Relaxed structures: AgSn2Sb

Biaxial strain was applied to AgSn2Sb in the (0001) plane. Positive strain is tensile. Indices refer to the conventional cell of the ordered crystal (R-3m). The atoms and the rest of the lattice relaxed, so that the only stress is the imposed one.

AgSn2Sb (R-3m), relaxed in PBEsol (VASP):
{"group": "R-3m", "cell": {"a": 4.224, "c": 19.711}, "sites": [["Ag", "3a", 0, 0, 0], ["Sb", "3b", 0, 0, 0.5], ["Sn", "6c", 0, 0, 0.259]]}

AgSn2Sb (R-3m), relaxed in LDA (SIESTA):
{"group": "R-3m", "cell": {"a": 4.213, "c": 19.55}, "sites": [["Ag", "3a", 0, 0, 0], ["Sb", "3b", 0, 0, 0.5], ["Sn", "6c", 0, 0, 0.2593]]}

AgSn2Sb (R-3m), -0.5% biaxial strain in the (0001) plane, relaxed in r2SCAN (VASP):
{"group": "R-3m", "cell": {"a": 4.217, "c": 20.402}, "sites": [["Ag", "3a", 0, 0, 0], ["Sb", "3b", 0, 0, 0.5], ["Sn", "6c", 0, 0, 0.2566]]}

AgSn2Sb (R-3m), -0.5% biaxial strain in the (0001) plane, relaxed in PBEsol (VASP):
{"group": "R-3m", "cell": {"a": 4.203, "c": 19.881}, "sites": [["Ag", "3a", 0, 0, 0], ["Sb", "3b", 0, 0, 0.5], ["Sn", "6c", 0, 0, 0.2586]]}

AgSn2Sb (R-3m), -0.5% biaxial strain in the (0001) plane, relaxed in LDA (SIESTA):
{"group": "R-3m", "cell": {"a": 4.191, "c": 19.708}, "sites": [["Ag", "3a", 0, 0, 0], ["Sb", "3b", 0, 0, 0.5], ["Sn", "6c", 0, 0, 0.2589]]}

AgSn2Sb (R-3m), -1% biaxial strain in the (0001) plane, relaxed in r2SCAN (VASP):
{"group": "R-3m", "cell": {"a": 4.196, "c": 20.557}, "sites": [["Ag", "3a", 0, 0, 0], ["Sb", "3b", 0, 0, 0.5], ["Sn", "6c", 0, 0, 0.2563]]}

AgSn2Sb (R-3m), -1% biaxial strain in the (0001) plane, relaxed in PBEsol (VASP):
{"group": "R-3m", "cell": {"a": 4.182, "c": 20.046}, "sites": [["Ag", "3a", 0, 0, 0], ["Sb", "3b", 0, 0, 0.5], ["Sn", "6c", 0, 0, 0.2583]]}

AgSn2Sb (R-3m), -1% biaxial strain in the (0001) plane, relaxed in LDA (SIESTA):
{"group": "R-3m", "cell": {"a": 4.17, "c": 19.868}, "sites": [["Ag", "3a", 0, 0, 0], ["Sb", "3b", 0, 0, 0.5], ["Sn", "6c", 0, 0, 0.2586]]}

AgSn2Sb (R-3m), -1.5% biaxial strain in the (0001) plane, relaxed in r2SCAN (VASP):
{"group": "R-3m", "cell": {"a": 4.174, "c": 20.724}, "sites": [["Ag", "3a", 0, 0, 0], ["Sb", "3b", 0, 0, 0.5], ["Sn", "6c", 0, 0, 0.256]]}

AgSn2Sb (R-3m), -1.5% biaxial strain in the (0001) plane, relaxed in PBEsol (VASP):
{"group": "R-3m", "cell": {"a": 4.161, "c": 20.212}, "sites": [["Ag", "3a", 0, 0, 0], ["Sb", "3b", 0, 0, 0.5], ["Sn", "6c", 0, 0, 0.258]]}

AgSn2Sb (R-3m), -1.5% biaxial strain in the (0001) plane, relaxed in LDA (SIESTA):
{"group": "R-3m", "cell": {"a": 4.149, "c": 20.028}, "sites": [["Ag", "3a", 0, 0, 0], ["Sb", "3b", 0, 0, 0.5], ["Sn", "6c", 0, 0, 0.2583]]}

AgSn2Sb (R-3m), -1.5% biaxial strain in the (0001) plane, other dimensions held, relaxed in r2SCAN (VASP):
{"group": "R-3m", "cell": {"a": 4.174, "c": 20.253}, "sites": [["Ag", "3a", 0, 0, 0], ["Sb", "3b", 0, 0, 0.5], ["Sn", "6c", 0, 0, 0.2568]]}

AgSn2Sb (R-3m), -1.5% biaxial strain in the (0001) plane, other dimensions held, relaxed in PBEsol (VASP):
{"group": "R-3m", "cell": {"a": 4.161, "c": 19.712}, "sites": [["Ag", "3a", 0, 0, 0], ["Sb", "3b", 0, 0, 0.5], ["Sn", "6c", 0, 0, 0.2588]]}

AgSn2Sb (R-3m), -1.5% biaxial strain in the (0001) plane, other dimensions held, relaxed in LDA (SIESTA):
{"group": "R-3m", "cell": {"a": 4.149, "c": 19.553}, "sites": [["Ag", "3a", 0, 0, 0], ["Sb", "3b", 0, 0, 0.5], ["Sn", "6c", 0, 0, 0.2589]]}
